Relaxed structures: Mg2SnSiAs4

In Mg2SnSiAs4, every Sn atom was replaced by Ge or Pb. Each began in the structure of Mg2SnSiAs4, and the atoms and the lattice relaxed within its symmetry.

Mg2SnSiAs4 (I-4), relaxed in BEEF-vdW (VASP):
{"group": "I-4", "cell": {"a": 6.063, "c": 11.561}, "sites": [["As", "8g", 0.2285, 0.266, 0.1339], ["Mg", "2a", 0, 0, 0], ["Mg", "2d", 0, 0.5, 0.75], ["Si", "2c", 0, 0.5, 0.25], ["Sn", "2b", 0, 0, 0.5]]}

Mg2SnSiAs4 (I-4), relaxed in LAK (VASP):
{"group": "I-4", "cell": {"a": 6.029, "c": 11.553}, "sites": [["As", "8g", 0.2288, 0.2665, 0.1335], ["Mg", "2a", 0, 0, 0], ["Mg", "2d", 0, 0.5, 0.75], ["Si", "2c", 0, 0.5, 0.25], ["Sn", "2b", 0, 0, 0.5]]}

Mg2SnSiAs4 (I-4), relaxed in CAM-B3LYP (our DFT code):
{"group": "I-4", "cell": {"a": 5.969, "c": 11.399}, "sites": [["As", "8g", 0.2306, 0.2683, 0.1328], ["Mg", "2a", 0, 0, 0], ["Mg", "2d", 0, 0.5, 0.75], ["Si", "2c", 0, 0.5, 0.25], ["Sn", "2b", 0, 0, 0.5]]}

Mg2GeSiAs4 (I-4), relaxed in LAK (VASP):
{"group": "I-4", "cell": {"a": 5.963, "c": 11.149}, "sites": [["As", "8g", 0.2218, 0.7427, 0.3716], ["Ge", "2b", 0, 0, 0.5], ["Mg", "2a", 0, 0, 0], ["Mg", "2d", 0, 0.5, 0.75], ["Si", "2c", 0, 0.5, 0.25]]}

Mg2GeSiAs4 (I-4), relaxed in CAM-B3LYP (our DFT code):
{"group": "I-4", "cell": {"a": 5.903, "c": 11.008}, "sites": [["As", "8g", 0.2201, 0.7443, 0.3723], ["Ge", "2b", 0, 0, 0.5], ["Mg", "2a", 0, 0, 0], ["Mg", "2d", 0, 0.5, 0.75], ["Si", "2c", 0, 0.5, 0.25]]}

Mg2PbSiAs4 (I-4), relaxed in PBEsol (our DFT code):
{"group": "I-4", "cell": {"a": 6.015, "c": 11.524}, "sites": [["As", "8g", 0.2225, 0.2615, 0.1369], ["Mg", "2a", 0, 0, 0], ["Mg", "2d", 0, 0.5, 0.75], ["Pb", "2b", 0, 0, 0.5], ["Si", "2c", 0, 0.5, 0.25]]}

Mg2PbSiAs4 (I-4), relaxed in BEEF-vdW (VASP):
{"group": "I-4", "cell": {"a": 6.089, "c": 11.816}, "sites": [["As", "8g", 0.2202, 0.2589, 0.1374], ["Mg", "2a", 0, 0, 0], ["Mg", "2d", 0, 0.5, 0.75], ["Pb", "2b", 0, 0, 0.5], ["Si", "2c", 0, 0.5, 0.25]]}

Mg2PbSiAs4 (I-4), relaxed in LAK (VASP):
{"group": "I-4", "cell": {"a": 6.061, "c": 11.802}, "sites": [["As", "8g", 0.2201, 0.2591, 0.1372], ["Mg", "2a", 0, 0, 0], ["Mg", "2d", 0, 0.5, 0.75], ["Pb", "2b", 0, 0, 0.5], ["Si", "2c", 0, 0.5, 0.25]]}

Mg2PbSiAs4 (I-4), relaxed in HSE06 (our DFT code):
{"group": "I-4", "cell": {"a": 6.021, "c": 11.552}, "sites": [["As", "8g", 0.2233, 0.2631, 0.1363], ["Mg", "2a", 0, 0, 0], ["Mg", "2d", 0, 0.5, 0.75], ["Pb", "2b", 0, 0, 0.5], ["Si", "2c", 0, 0.5, 0.25]]}

Mg2PbSiAs4 (I-4), relaxed in CAM-B3LYP (our DFT code):
{"group": "I-4", "cell": {"a": 5.996, "c": 11.582}, "sites": [["As", "8g", 0.2243, 0.2627, 0.1355], ["Mg", "2a", 0, 0, 0], ["Mg", "2d", 0, 0.5, 0.75], ["Pb", "2b", 0, 0, 0.5], ["Si", "2c", 0, 0.5, 0.25]]}

Mg2PbSiAs4 (I-4), relaxed in LDA (CP2K):
{"group": "I-4", "cell": {"a": 5.961, "c": 11.394}, "sites": [["As", "8g", 0.2261, 0.2634, 0.1353], ["Mg", "2a", 0, 0, 0], ["Mg", "2d", 0, 0.5, 0.75], ["Pb", "2b", 0, 0, 0.5], ["Si", "2c", 0, 0.5, 0.25]]}

Mg2GeSiAs4 (I-4), held on the lattice of Mg2SnSiAs4, relaxed in r2SCAN (our DFT code):
{"group": "I-4", "cell": {"a": 5.994, "c": 11.346}, "sites": [["As", "8g", 0.2182, 0.7437, 0.3719], ["Ge", "2b", 0, 0, 0.5], ["Mg", "2a", 0, 0, 0], ["Mg", "2d", 0, 0.5, 0.75], ["Si", "2c", 0, 0.5, 0.25]]}

Mg2GeSiAs4 (I-4), held on the lattice of Mg2SnSiAs4, relaxed in PBEsol (our DFT code):
{"group": "I-4", "cell": {"a": 5.996, "c": 11.288}, "sites": [["As", "8g", 0.218, 0.7437, 0.3718], ["Ge", "2b", 0, 0, 0.5], ["Mg", "2a", 0, 0, 0], ["Mg", "2d", 0, 0.5, 0.75], ["Si", "2c", 0, 0.5, 0.25]]}

Mg2GeSiAs4 (I-4), held on the lattice of Mg2SnSiAs4, relaxed in LAK (VASP):
{"group": "I-4", "cell": {"a": 6.029, "c": 11.552}, "sites": [["As", "8g", 0.221, 0.7423, 0.3715], ["Ge", "2b", 0, 0, 0.5], ["Mg", "2a", 0, 0, 0], ["Mg", "2d", 0, 0.5, 0.75], ["Si", "2c", 0, 0.5, 0.25]]}

Mg2GeSiAs4 (I-4), held on the lattice of Mg2SnSiAs4, relaxed in HSE06 (our DFT code):
{"group": "I-4", "cell": {"a": 5.998, "c": 11.342}, "sites": [["As", "8g", 0.2174, 0.7438, 0.372], ["Ge", "2b", 0, 0, 0.5], ["Mg", "2a", 0, 0, 0], ["Mg", "2d", 0, 0.5, 0.75], ["Si", "2c", 0, 0.5, 0.25]]}

Mg2GeSiAs4 (I-4), held on the lattice of Mg2SnSiAs4, relaxed in CAM-B3LYP (our DFT code):
{"group": "I-4", "cell": {"a": 5.968, "c": 11.401}, "sites": [["As", "8g", 0.219, 0.7441, 0.3723], ["Ge", "2b", 0, 0, 0.5], ["Mg", "2a", 0, 0, 0], ["Mg", "2d", 0, 0.5, 0.75], ["Si", "2c", 0, 0.5, 0.25]]}

Mg2GeSiAs4 (I-4), held on the lattice of Mg2SnSiAs4, relaxed in LDA (CP2K):
{"group": "I-4", "cell": {"a": 5.945, "c": 11.231}, "sites": [["As", "8g", 0.2187, 0.7449, 0.3724], ["Ge", "2b", 0, 0, 0.5], ["Mg", "2a", 0, 0, 0], ["Mg", "2d", 0, 0.5, 0.75], ["Si", "2c", 0, 0.5, 0.25]]}
